Relaxed structures: Cu10Sn3

In Cu10Sn3, one Sn atom in 6 was replaced by Al or Bi. All runs used one cell of 26 atoms, in which the atoms and the lattice relaxed.

Bi substituting for Sn in Cu10Sn3 (P63/m), 1 in 6, relaxed in HSE06:
26
Lattice="7.4454 -0.0277 0 -3.7467 6.426 0 0 0 7.9239" pbc="T T T"
Cu 3.703 2.137 0.614
Cu -1.165 6.175 0.639
Cu -1.219 2.297 0.651
Cu 2.285 4.342 0.668
Sn 5.117 0.129 1.981
Bi 1.202 1.839 1.981
Cu -0.04 4.28 1.981
Sn 4.707 4.383 1.981
Cu 3.703 2.137 3.347
Cu -1.219 2.297 3.311
Cu 2.285 4.342 3.294
Cu -1.165 6.175 3.323
Cu 0.003 0.004 4.138
Cu 4.891 0.143 4.63
Cu 4.858 4.122 4.634
Cu 0.005 4.245 4.609
Cu 1.451 2.135 4.68
Sn -1.027 2.038 5.943
Cu 3.758 2.131 5.943
Sn 2.463 4.487 5.943
Sn -1.416 6.293 5.943
Cu 1.451 2.135 7.205
Cu 4.891 0.143 7.256
Cu 4.858 4.122 7.252
Cu 0.005 4.245 7.277
Cu 0.003 0.004 7.748
